Crystal record: Sc2Fe2CoAl (C2/m)

Sc2Fe2CoAl was derived from Sc2Mn3Al (R-3m) by replacing 33.3% of the Mn by Co in an ordered pattern, then replacing Mn by Fe.

How was it computed?
VASP relaxed the cell in PBEsol, with PBE PAW potentials (Al, Sc_sv, Fe, Co), a 500 eV cutoff, Gaussian smearing of 0.1 eV. That geometry also served for r2SCAN (VASP) and rMS-RPBEl (VASP). A copy was also relaxed with the machine-learned potential PET-OMat-S.

Computing times, on virtual CPUs of a shared Intel Xeon server
Method | k-points | One run
PBEsol (VASP) | 9×9×9 | not given
r2SCAN (VASP) | 9×9×9 | not given
rMS-RPBEl (VASP) | 9×9×9 | not given
PET-OMat-S | n/a | under 1 s on 1 CPU
PBEsol+DMFT (w2dynamics) | 8×8×8 | 9.8 min on 8 CPUs
One run is the wall time to compute the 6-atom cell from scratch, at fixed geometry with those k-points, plus any analysis of its bands, orbitals and charges, which differs between methods. DMFT's k-points and times are for primitive cells, which can have fewer atoms, and one run covers its bands and all the iterations of its loop.

rMS-RPBEl is a regularised meta-GGA “made simple”, meant for molecules on metals. The density of states is a broadened average over interpolated bands, and can be 20% or more from the value at the Fermi level itself. Bulk Sc2Fe2CoAl (Sc2Fe2CoAl) was computed with parallel spins. At its relaxed geometry under PBEsol, one antiparallel start ends about 105 meV per magnetic atom higher, and no other order was tried.

Where are the atoms?
The crystal is monoclinic (C2/m). Its primitive cell in fractional coordinates:
a, b, c = 4.955, 4.955, 4.902 Å; α, β, γ = 60.13°, 60.13°, 59.51°
Al 0 0 0
Sc 0.3788 0.3788 0.3801
Sc 0.6212 0.6212 0.6199
Co 0 0 0.5
Fe 0.5 0 0
Fe 0 0.5 0

What does the calculation predict?
Property | Method and value
Formation energy (eV/atom) | PBEsol gives −0.380, PET-OMat-S gives −0.365
Spin moment per atom (μB) | PBEsol gives 0.54, r2SCAN gives 0.65, rMS-RPBEl gives 0.62
Volume per atom (Å³) | PBEsol gives 14.16, PET-OMat-S gives 14.80
Bulk modulus (GPa) | PET-OMat-S gives 106
Density of states within 0.4 eV of E_F (states/eV per atom) | PBEsol gives 0.87, r2SCAN gives 0.65, rMS-RPBEl gives 0.72

It has no band gap in PBEsol, and the states at the Fermi level are mainly Fe d and Sc d. Dynamical mean-field theory (PBEsol+DMFT in w2dynamics; U = 7.3 eV and J = 0.88 eV on Co d; U = 6.6 eV and J = 0.82 eV on Fe d) describes the paramagnet at 600 K. Such results depend on U and J. The paramagnet is a metal whose quasiparticles are damped, so its mass enhancement is rough. It has a mass enhancement of 2.4 and unscreened d moments of up to 1.1 μB.

What is known of its stability?
At 0 K, PET-OMat-S finds no imaginary vibration in a supercell of 48 atoms.